Relaxed structures: CoNiGe2

Films of CoNiGe2 with (010) faces were cut to different thicknesses. Each has the bulk's composition, and bare surfaces. Indices refer to the conventional cell of the ordered crystal (Pmc21). The in-plane lattice was held at the bulk's, and all atoms relaxed.

The (010) surface of CoNiGe2 (Pmc21), 5.9 Å film, relaxed in PBE (GPAW):
8
Lattice="5.3072 0 0 0 3.4225 0 0 0 18.2611" pbc="T T F"
Ni 5.146 1.711 6.88
Ge 3.653 0 7.19
Ge 1.713 1.711 8.213
Co 0.102 0 8.81
Co 2.756 0 9.451
Ge 4.367 1.711 10.048
Ge 0.999 0 11.072
Ni 2.492 1.711 11.381

The (010) surface of CoNiGe2 (Pmc21), 17.8 Å film, relaxed in PBE (GPAW):
24
Lattice="5.3072 0 0 0 3.4225 0 0 0 30.1451" pbc="T T F"
Ni 5.096 1.711 6.856
Ge 3.602 0 7.181
Ge 1.629 1.711 8.246
Co 0.032 0 8.817
Co 2.724 0 9.439
Ge 4.322 1.711 10.109
Ge 1.046 0 11.08
Ni 2.664 1.711 11.762
Ni 0.013 1.711 12.441
Ge 3.694 0 13.133
Ge 1.654 1.711 14.128
Co 0.059 0 14.763
Co 2.713 0 15.382
Ge 4.307 1.711 16.018
Ge 1.041 0 17.013
Ni 2.667 1.711 17.704
Ni 0.011 1.711 18.383
Ge 3.7 0 19.065
Ge 1.668 1.711 20.036
Co 0.07 0 20.706
Co 2.686 0 21.328
Ge 4.282 1.711 21.899
Ge 0.949 0 22.964
Ni 2.442 1.711 23.289
